Relaxed structures: Zr2Co2Au

Films of Zr2Co2Au with (100) faces were cut to different thicknesses. Each has the bulk's composition, and bare surfaces. Indices refer to the conventional cell of the ordered crystal (P4/mbm). The in-plane lattice was held at the bulk's, and all atoms relaxed.

Zr2Co2Au (P4/mbm), relaxed in PBEsol:
{"group": "P4/mbm", "cell": {"a": 6.917, "c": 3.263}, "sites": [["Au", "2b", 0, 0, 0.5], ["Co", "4h", 0.1304, 0.3696, 0.5], ["Zr", "4g", 0.1694, 0.6694, 0]]}

The (100) surface of Zr2Co2Au (P4/mbm), 3.4 Å film, spin-polarized, relaxed in r2SCAN:
5
Lattice="7.0021 0 0 0 3.2551 0 0 0 15.3368" pbc="T T F"
Co 2.613 1.628 6.653
Zr 4.733 0 6.755
Au 0 1.628 7.668
Zr 2.269 0 8.582
Co 4.389 1.628 8.684

The (100) surface of Zr2Co2Au (P4/mbm), 3.4 Å film, spin-polarized, relaxed in PBEsol:
5
Lattice="6.9174 0 0 0 3.2629 0 0 0 15.3368" pbc="T T F"
Zr 4.648 0 6.727
Co 2.514 1.631 6.846
Au 0 1.631 7.668
Co 4.403 1.631 8.491
Zr 2.269 0 8.61

The (100) surface of Zr2Co2Au (P4/mbm), 6.9 Å film, relaxed in r2SCAN:
10
Lattice="7.0021 0 0 0 3.2551 0 0 0 18.7801" pbc="T T F"
Zr 4.63 0 6.635
Co 2.565 1.628 6.783
Au 0.042 1.628 7.678
Co 4.426 1.628 8.45
Zr 2.342 0 8.821
Zr 5.843 0 9.96
Co 0.925 1.628 10.33
Au 3.543 1.628 11.102
Co 6.066 1.628 11.997
Zr 1.128 0 12.145

The (100) surface of Zr2Co2Au (P4/mbm), 6.9 Å film, relaxed in PBEsol:
10
Lattice="6.9174 0 0 0 3.2629 0 0 0 18.7801" pbc="T T F"
Zr 4.578 0 6.662
Co 2.541 1.631 6.813
Au 0.037 1.631 7.693
Co 4.371 1.631 8.473
Zr 2.307 0 8.828
Zr 5.766 0 9.952
Co 0.913 1.631 10.307
Au 3.496 1.631 11.087
Co 6 1.631 11.967
Zr 1.12 0 12.118

The (100) surface of Zr2Co2Au (P4/mbm), 10.3 Å film, relaxed in r2SCAN:
15
Lattice="7.0021 0 0 0 3.2551 0 0 0 22.2235" pbc="T T F"
Zr 4.568 0 6.628
Co 2.54 1.628 6.757
Au 6.981 1.628 7.611
Co 4.356 1.628 8.503
Zr 2.251 0 8.784
Zr 5.826 0 9.887
Co 0.926 1.628 10.288
Au 3.501 1.628 11.112
Co 6.076 1.628 11.935
Zr 1.176 0 12.337
Zr 4.752 0 13.44
Co 2.646 1.628 13.721
Au 0.021 1.628 14.612
Co 4.462 1.628 15.466
Zr 2.434 0 15.595

The (100) surface of Zr2Co2Au (P4/mbm), 10.3 Å film, relaxed in PBEsol:
15
Lattice="6.9174 0 0 0 3.2629 0 0 0 22.2235" pbc="T T F"
Zr 4.514 0 6.676
Co 2.511 1.631 6.814
Au 6.887 1.631 7.651
Co 4.303 1.631 8.537
Zr 2.21 0 8.812
Zr 5.752 0 9.904
Co 0.912 1.631 10.286
Au 3.459 1.631 11.112
Co 6.006 1.631 11.938
Zr 1.166 0 12.319
Zr 4.707 0 13.412
Co 2.615 1.631 13.686
Au 0.031 1.631 14.572
Co 4.406 1.631 15.409
Zr 2.404 0 15.547
